Relaxed structures: LaNiBN

In LaNiBN, every Ni atom was replaced by Mg or V. Each began in the structure of LaNiBN, and the atoms and the lattice relaxed within its symmetry.

LaMgBN (P4/nmm), relaxed in PBE (VASP):
{"group": "P4/nmm", "origin": 2, "cell": {"a": 3.87, "c": 8.477}, "sites": [["B", "2c", 0.25, 0.25, 0.3079], ["La", "2c", 0.25, 0.25, 0.8458], ["Mg", "2b", 0.25, 0.75, 0.5], ["N", "2c", 0.25, 0.25, 0.1387]]}

LaMgBN (P4/nmm), relaxed in r2SCAN (our DFT code):
{"group": "P4/nmm", "origin": 2, "cell": {"a": 3.864, "c": 8.493}, "sites": [["B", "2c", 0.25, 0.25, 0.3076], ["La", "2c", 0.25, 0.25, 0.8454], ["Mg", "2b", 0.25, 0.75, 0.5], ["N", "2c", 0.25, 0.25, 0.1393]]}

LaVBN (P4/nmm), spin-polarized, relaxed in PBE (VASP):
{"group": "P4/nmm", "origin": 2, "cell": {"a": 3.673, "c": 8.452}, "sites": [["B", "2c", 0.25, 0.25, 0.3161], ["La", "2c", 0.25, 0.25, 0.8354], ["N", "2c", 0.25, 0.25, 0.1451], ["V", "2b", 0.25, 0.75, 0.5]]}

LaVBN (P4/nmm), spin-polarized, relaxed in r2SCAN (our DFT code) (doubtful):
{"group": "P4/nmm", "origin": 2, "cell": {"a": 3.687, "c": 8.424}, "sites": [["B", "2c", 0.25, 0.25, 0.3183], ["La", "2c", 0.25, 0.25, 0.8352], ["N", "2c", 0.25, 0.25, 0.1472], ["V", "2b", 0.25, 0.75, 0.5]]}

LaVBN (P4/nmm), held on the lattice of LaNiBN, relaxed in PBEsol (our DFT code):
{"group": "P4/nmm", "origin": 2, "cell": {"a": 3.704, "c": 7.375}, "sites": [["B", "2c", 0.25, 0.25, 0.3307], ["La", "2c", 0.25, 0.25, 0.8311], ["N", "2c", 0.25, 0.25, 0.1383], ["V", "2b", 0.25, 0.75, 0.5]]}

LaVBN (P4/nmm), held on the lattice of LaNiBN, relaxed in PBE (VASP):
{"group": "P4/nmm", "origin": 2, "cell": {"a": 3.745, "c": 7.472}, "sites": [["B", "2c", 0.25, 0.25, 0.3294], ["La", "2c", 0.25, 0.25, 0.8322], ["N", "2c", 0.25, 0.25, 0.1391], ["V", "2b", 0.25, 0.75, 0.5]]}

LaVBN (P4/nmm), held on the lattice of LaNiBN, relaxed in r2SCAN (our DFT code):
{"group": "P4/nmm", "origin": 2, "cell": {"a": 3.733, "c": 7.454}, "sites": [["B", "2c", 0.25, 0.25, 0.3306], ["La", "2c", 0.25, 0.25, 0.8325], ["N", "2c", 0.25, 0.25, 0.1402], ["V", "2b", 0.25, 0.75, 0.5]]}
